Orthorhombic K3H2F from first principles

The starting structure is a calculated one from the Alexandria database (agm003431226).

r2SCAN: meta-GGA DFT (our DFT code), gave the structure
HSE06: hybrid DFT (our DFT code), relaxed for itself
PBEsol: plane-wave DFT (our DFT code), relaxed for itself
SevenNet-l3i5: machine-learned potential, relaxed for itself

Computing times, on virtual CPUs of a shared AMD EPYC server
Method | k-points | One run
r2SCAN (our DFT code) | 7×7×7 | 28 s on 1 CPU
PBEsol (our DFT code) | 7×7×7 | 16 s on 1 CPU
r2SCAN+D3(BJ) (our DFT code) | 7×7×7 | 19 s on 1 CPU
DD-PBE0 (our DFT code) | 4×4×4 | 39 s on 1 CPU
HSE06 (our DFT code) | 4×4×4 | 27 s on 1 CPU
SevenNet-l3i5 | n/a | under 1 s on 1 CPU
One run is the wall time to compute the 6-atom cell from scratch, at fixed geometry with those k-points, plus any analysis of its bands, orbitals and charges, which differs between methods. One run of DD-PBE0 (our DFT code) leaves out the run for its permittivity. Semilocal runs correct the energies, forces and stresses of HSE06 (our DFT code) for a coarse k-mesh, and a single run's time leaves them out.

The HSE06 k-mesh is coarse, which can put its gap about 0.05 eV off.

The crystal is orthorhombic (Immm). Its primitive cell in POSCAR format:
K3H2F
1.0
-3.9008 0 0
0 5.5076 0
1.9504 -2.7538 -5.864
H F K
2 1 3
Direct
0.3334 0.8334 0.6669
0.6666 0.1666 0.3331
0 0.5 0
0 0 0
0.6581 0.6581 0.3162
0.3419 0.3419 0.6838

K has 2 F at 2.69 to 2.75 and 4 H at 2.76 to 2.83 Å.

Property | Method and value
Band gap (eV) | r2SCAN gives 4.22, HSE06 gives 4.86, PBEsol gives 3.62
Formation energy (eV/atom) | r2SCAN gives −1.164, HSE06 gives −1.075, PBEsol gives −1.048, SevenNet-l3i5 gives −1.061
Volume per atom (Å³) | r2SCAN gives 21.00, HSE06 gives 21.38, PBEsol gives 20.60, SevenNet-l3i5 gives 21.69
Mean static permittivity | r2SCAN gives 6.6, PBEsol gives 7.4
Bulk modulus (GPa) | HSE06 gives 19, PBEsol gives 19, SevenNet-l3i5 gives 22
Harmonic-mean electron mass (m_e) | r2SCAN gives 0.691, HSE06 gives 0.660, PBEsol gives 0.677

In r2SCAN the gap is indirect; the valence edge is mainly H s; the conduction edge is mainly K s. The hybrid DD-PBE0 in our DFT code disagrees on the band gap, giving 6.94 eV. Local-orbital LDA in the program CP2K disagrees on the volume per atom, giving 18.71 Å³.

At 0 K, r2SCAN finds no imaginary vibration at the zone centre.